Relaxed structures from a DFT study of Pb on Mg's site in MgO (Fm-3m)

They can include metastable forms and reference structures, such as a clean host or a free molecule. Learned potentials proposed many of the starting structures, and made any amorphous part.

A periodic cell (Mg38O39Pb), relaxed in HSE06:
78
Lattice="-6.306 4.204 6.306 -6.306 -6.306 4.204 6.306 4.204 6.306" pbc="T T T"
O -2.093 -2.089 2.101
Mg -2.142 0.01 2.149
O 0.006 0.01 2.321
Pb -6.302 -6.297 4.21
Mg -4.153 -4.155 4.207
O -4.179 -2.074 4.202
Mg -2.095 -2.082 4.208
Mg -4.199 0.009 4.223
O -2.115 0.015 4.231
O -4.202 2.116 4.218
Mg -2.089 2.109 4.218
O 0.006 2.133 4.229
Mg 2.1 2.109 4.219
Mg 0.006 0.02 4.269
Mg -6.299 -4.157 6.349
O -4.2 -4.204 6.306
O -6.301 -2.085 6.321
Mg -4.199 -2.097 6.299
O -2.116 -2.104 6.291
Mg -6.3 -0.057 6.327
O -4.179 -0.014 6.321
Mg -2.095 -0.007 6.314
O 0.007 0.015 6.298
O -6.298 1.888 6.319
Mg -4.151 2.067 6.316
O -2.071 2.085 6.318
Mg 0.007 2.105 6.31
O 2.085 2.085 6.319
O -8.379 -2.102 8.391
Mg -6.3 -2.095 8.411
O -4.221 -2.102 8.392
Mg -2.141 -2.099 8.372
Mg -8.395 -0.002 8.415
O -6.3 -0.014 8.439
Mg -4.205 -0.002 8.415
O -2.093 -0.001 8.421
Mg 0.006 0.044 8.372
O -4.201 2.116 8.407
Mg -2.089 2.116 8.413
O 0.006 2.128 8.389
Mg 2.1 2.117 8.413
O -2.073 4.217 8.437
Mg 0.006 4.209 8.417
O 2.084 4.217 8.437
Mg -6.301 2.07 8.457
Mg -4.153 4.215 8.455
O -10.285 -2.095 10.516
Mg -8.336 -2.096 10.516
O -6.301 -2.097 10.516
Mg -4.267 -2.096 10.516
O -2.317 -2.095 10.517
O -8.379 0.029 10.51
Mg -6.3 0.008 10.517
O -4.221 0.029 10.51
Mg -2.141 0.047 10.511
O 0.006 0.224 10.511
O -6.3 2.099 10.531
Mg -4.199 2.121 10.514
O -2.115 2.13 10.507
Mg 0.006 2.17 10.5
O -4.178 4.219 10.537
Mg -2.095 4.213 10.529
O 0.006 4.198 10.507
O -2.092 6.32 10.525
Mg 0.006 6.271 10.477
Mg -8.394 0.006 12.61
O -6.3 -0.019 12.598
Mg -4.205 0.006 12.61
O -2.092 -0.001 12.61
Mg -6.301 2.093 12.559
O -4.179 2.1 12.596
Mg -2.096 2.105 12.604
Mg -4.198 4.197 12.62
O -2.114 4.189 12.627
Mg -2.142 6.27 12.623
O -6.299 2.106 14.506
Mg -4.152 2.105 14.678
O -4.201 4.203 14.727

A periodic cell (Mg38O39Pb, charge +2), relaxed in DD-RSH-CAM:
78
Lattice="-6.306 4.204 6.306 -6.306 -6.306 4.204 6.306 4.204 6.306" pbc="T T T"
O -2.092 -2.092 2.088
O 0.001 -0.002 2.112
Mg -2.17 0.001 2.164
Mg -4.135 -4.139 4.197
O -4.204 -2.099 4.197
Mg -2.097 -2.097 4.203
Mg -4.207 -0.005 4.206
O -2.1 0.001 4.205
Mg 0.001 0.004 4.249
O -4.212 2.11 4.211
Mg -2.096 2.101 4.205
O 0.001 2.096 4.203
Mg 2.098 2.101 4.205
O -4.212 -4.216 6.291
O -6.305 -2.109 6.296
Mg -4.207 -2.101 6.295
O -2.1 -2.107 6.297
Mg -6.305 -0.05 6.308
O -4.204 -0.007 6.304
Mg -2.097 -0.009 6.298
O 0.001 -0.008 6.308
Mg -4.134 2.033 6.303
O -6.305 2.088 6.302
O -2.095 2.101 6.305
Mg 0.001 2.108 6.295
O 2.098 2.101 6.305
O -4.19 4.202 6.302
O 4.192 4.202 6.302
Mg -6.305 -4.143 6.368
Mg -2.169 -2.106 8.338
Mg 0.001 0.064 8.341
O -8.402 -2.108 8.404
Mg -6.305 -2.098 8.411
O -4.208 -2.108 8.404
Mg -8.402 -0.007 8.404
O -6.305 -0.006 8.4
Mg -4.208 -0.007 8.404
O -2.092 -0.013 8.413
O -4.212 2.112 8.393
Mg -2.096 2.105 8.403
O 0.001 2.103 8.407
Mg 2.098 2.105 8.403
O -2.095 4.206 8.403
Mg 0.001 4.195 8.396
O 2.098 4.206 8.403
Mg -6.305 2.033 8.467
Mg -4.134 4.204 8.47
Mg 0.001 6.242 10.439
Mg -8.356 -2.104 10.506
O -6.305 -2.104 10.506
Mg -4.254 -2.104 10.506
Pb 0 -2.101 10.503
O -8.402 -0.003 10.502
Mg -6.305 -0.01 10.512
O -4.208 -0.003 10.502
O 0.001 0.012 10.506
Mg -2.169 0.064 10.503
O -6.305 2.106 10.5
Mg -4.206 2.107 10.509
O -2.099 2.105 10.503
Mg 0.001 2.149 10.499
O -4.204 4.205 10.511
Mg -2.097 4.199 10.512
O 0.001 4.208 10.511
O -2.092 6.314 10.517
Mg -8.402 -0.003 12.602
O -6.305 0.001 12.604
Mg -4.208 -0.003 12.602
O -2.092 -0.012 12.596
Mg -6.305 2.094 12.559
O -4.204 2.097 12.602
Mg -2.097 2.103 12.601
Mg -4.207 4.195 12.605
O -2.099 4.197 12.61
Mg -2.169 6.238 12.609
Mg -4.135 2.098 14.643
O -6.305 2.1 14.695
O -4.211 4.191 14.72

A periodic cell (Mg38O39Pb, charge +1, net moment 1 μB), relaxed in DD-RSH-CAM:
78
Lattice="-6.306 4.204 6.306 -6.306 -6.306 4.204 6.306 4.204 6.306" pbc="T T T"
O -2.096 -2.095 2.091
Mg -2.161 0.002 2.154
O 0.001 -0.001 2.225
Mg -4.143 -4.149 4.196
O -4.192 -2.093 4.194
Mg -2.098 -2.095 4.203
Mg -4.206 -0.006 4.209
O -2.112 0.003 4.211
Mg 0.001 0.007 4.248
O -4.208 2.107 4.208
Mg -2.094 2.101 4.207
O 0.001 2.112 4.21
Mg 2.096 2.101 4.207
O -4.208 -4.213 6.293
O -6.305 -2.1 6.306
Mg -4.206 -2.1 6.293
O -2.112 -2.109 6.29
Mg -6.305 -0.051 6.311
O -4.192 -0.013 6.307
Mg -2.098 -0.011 6.298
O 0.001 0.002 6.296
O -6.305 1.972 6.303
Mg -4.143 2.044 6.305
O -2.087 2.089 6.307
Mg 0.001 2.105 6.296
O 2.089 2.089 6.307
Mg -6.305 -4.151 6.358
Mg -2.161 -2.107 8.347
Mg 0.001 0.054 8.348
O -8.393 -2.109 8.392
Mg -6.305 -2.098 8.409
O -4.217 -2.109 8.392
Mg -8.4 -0.01 8.404
O -6.305 -0.012 8.415
Mg -4.21 -0.01 8.404
O -2.095 -0.011 8.41
O -4.208 2.109 8.397
Mg -2.094 2.108 8.403
O 0.001 2.111 8.392
Mg 2.096 2.108 8.403
O -2.087 4.208 8.415
Mg 0.001 4.197 8.399
O 2.089 4.208 8.415
Mg -6.305 2.044 8.459
Mg -4.143 4.206 8.46
Mg 0.001 6.249 10.449
O -10.382 -2.104 10.505
Mg -8.356 -2.104 10.506
O -6.305 -2.104 10.506
Mg -4.254 -2.104 10.506
O -2.229 -2.104 10.505
O -8.393 0.01 10.5
Mg -6.305 -0.007 10.511
O -4.217 0.01 10.5
Mg -2.161 0.055 10.502
O 0.001 0.126 10.504
O -6.305 2.096 10.51
Mg -4.206 2.109 10.509
O -2.111 2.111 10.5
Mg 0.001 2.149 10.497
O -4.192 4.207 10.517
Mg -2.098 4.198 10.515
O 0.001 4.198 10.501
O -2.095 6.311 10.514
Mg -8.4 -0.002 12.6
O -6.305 -0.013 12.597
Mg -4.21 -0.002 12.6
O -2.095 -0.009 12.599
Mg -6.305 2.091 12.558
O -4.192 2.095 12.596
Mg -2.098 2.104 12.599
Mg -4.206 4.193 12.604
O -2.112 4.191 12.613
Mg -2.161 6.248 12.611
Pb 0.001 8.406 12.609
O -6.305 2.099 14.581
Mg -4.143 2.097 14.653
O -4.208 4.193 14.716

A periodic cell (Mg38O39Pb), relaxed in DD-RSH-CAM:
78
Lattice="-6.306 4.204 6.306 -6.306 -6.306 4.204 6.306 4.204 6.306" pbc="T T T"
O -2.094 -2.089 2.103
Mg -2.146 0.011 2.153
O 0.006 0.01 2.332
Pb -6.301 -6.3 4.21
Mg -4.148 -4.152 4.205
O -4.176 -2.075 4.201
Mg -2.095 -2.082 4.211
Mg -4.199 0.005 4.223
O -2.118 0.015 4.23
O -4.2 2.113 4.217
Mg -2.087 2.109 4.22
O 0.006 2.136 4.229
Mg 2.099 2.109 4.22
Mg 0.006 0.021 4.271
O -4.2 -4.202 6.305
O -6.3 -2.082 6.324
Mg -4.199 -2.094 6.299
O -2.118 -2.104 6.292
Mg -6.3 -0.055 6.327
O -4.176 -0.014 6.321
Mg -2.095 -0.007 6.311
O 0.006 0.018 6.298
O -6.299 1.883 6.318
Mg -4.148 2.062 6.317
O -2.072 2.084 6.319
Mg 0.006 2.107 6.309
O 2.084 2.084 6.319
Mg -6.3 -4.152 6.355
O -8.379 -2.102 8.39
Mg -6.3 -2.092 8.413
O -4.222 -2.102 8.39
Mg -2.146 -2.1 8.368
Mg -8.393 -0.003 8.415
O -6.3 -0.013 8.442
Mg -4.207 -0.003 8.415
O -2.094 -0.001 8.419
Mg 0.006 0.049 8.369
O -4.2 2.115 8.41
Mg -2.087 2.118 8.413
O 0.006 2.127 8.386
Mg 2.099 2.118 8.413
O -2.073 4.217 8.438
Mg 0.006 4.207 8.415
O 2.084 4.217 8.439
Mg -6.3 2.066 8.459
Mg -4.148 4.216 8.459
O -10.278 -2.095 10.516
Mg -8.337 -2.096 10.516
O -6.3 -2.096 10.516
Mg -4.264 -2.096 10.516
O -2.323 -2.095 10.517
O -8.378 0.031 10.509
Mg -6.3 0.007 10.52
O -4.222 0.031 10.509
Mg -2.146 0.052 10.511
O 0.006 0.231 10.512
O -6.3 2.097 10.529
Mg -4.199 2.121 10.517
O -2.118 2.129 10.507
Mg 0.006 2.169 10.501
O -4.176 4.219 10.536
Mg -2.095 4.209 10.529
O 0.006 4.197 10.504
O -2.093 6.318 10.524
Mg 0.006 6.266 10.473
Mg -8.393 0.006 12.608
O -6.3 -0.021 12.599
Mg -4.207 0.006 12.608
O -2.094 0.002 12.611
Mg -6.3 2.094 12.557
O -4.176 2.1 12.598
Mg -2.095 2.109 12.605
Mg -4.199 4.197 12.617
O -2.118 4.19 12.627
Mg -2.146 6.266 12.624
O -6.299 2.106 14.495
Mg -4.148 2.103 14.674
O -4.2 4.203 14.725
